Relaxed structures: Tl2O

In Tl2O, every Tl atom was replaced by K, Ag, In or Cs. Each began in the structure of Tl2O, and the atoms and the lattice relaxed within its symmetry.

Tl2O (R-3m), relaxed in r2SCAN+D3(BJ) (VASP):
{"group": "R-3m", "cell": {"a": 3.521, "c": 38.359}, "sites": [["O", "6c", 0, 0, 0.4165], ["Tl", "6c", 0, 0, 0.1225], ["Tl", "6c", 0, 0, 0.2896]]}

K2O (R-3m), relaxed in r2SCAN+D3(BJ) (VASP):
{"group": "R-3m", "cell": {"a": 4.23, "c": 26.016}, "sites": [["K", "6c", 0, 0, 0.1167], ["K", "6c", 0, 0, 0.2968], ["O", "6c", 0, 0, 0.4086]]}

Ag2O (R-3m), relaxed in r2SCAN+D3(BJ) (VASP):
{"group": "R-3m", "cell": {"a": 3.109, "c": 30.031}, "sites": [["Ag", "6c", 0, 0, 0.1321], ["Ag", "6c", 0, 0, 0.2974], ["O", "6c", 0, 0, 0.4188]]}

Ag2O (R-3m), relaxed in rev-vdW-DF2 (VASP):
{"group": "R-3m", "cell": {"a": 3.109, "c": 30.465}, "sites": [["Ag", "6c", 0, 0, 0.1322], ["Ag", "6c", 0, 0, 0.2975], ["O", "6c", 0, 0, 0.4189]]}

In2O (R-3m), relaxed in r2SCAN+D3(BJ) (VASP):
{"group": "R-3m", "cell": {"a": 3.172, "c": 40.952}, "sites": [["In", "6c", 0, 0, 0.1209], ["In", "6c", 0, 0, 0.2892], ["O", "6c", 0, 0, 0.4162]]}

In2O (R-3m), relaxed in rev-vdW-DF2 (VASP) (doubtful: it relaxed to a cell whose proportions differ from the given one's by over 8%):
{"group": "R-3m", "cell": {"a": 3.285, "c": 39.161}, "sites": [["In", "6c", 0, 0, 0.1223], ["In", "6c", 0, 0, 0.2903], ["O", "6c", 0, 0, 0.4159]]}

Cs2O (R-3m), relaxed in r2SCAN+D3(BJ) (VASP):
{"group": "R-3m", "cell": {"a": 4.166, "c": 39.776}, "sites": [["Cs", "6c", 0, 0, 0.1206], ["Cs", "6c", 0, 0, 0.2891], ["O", "6c", 0, 0, 0.4157]]}

Cs2O (R-3m), relaxed in rev-vdW-DF2 (VASP):
{"group": "R-3m", "cell": {"a": 4.147, "c": 40.23}, "sites": [["Cs", "6c", 0, 0, 0.1207], ["Cs", "6c", 0, 0, 0.289], ["O", "6c", 0, 0, 0.4158]]}

K2O (R-3m), held on the lattice of Tl2O, relaxed in r2SCAN+D3(BJ) (VASP):
{"group": "R-3m", "cell": {"a": 3.521, "c": 38.382}, "sites": [["K", "6c", 0, 0, 0.1191], ["K", "6c", 0, 0, 0.2865], ["O", "6c", 0, 0, 0.4163]]}

K2O (R-3m), held on the lattice of Tl2O, relaxed in rev-vdW-DF2 (VASP):
{"group": "R-3m", "cell": {"a": 3.566, "c": 38.148}, "sites": [["K", "6c", 0, 0, 0.1193], ["K", "6c", 0, 0, 0.2865], ["O", "6c", 0, 0, 0.4164]]}
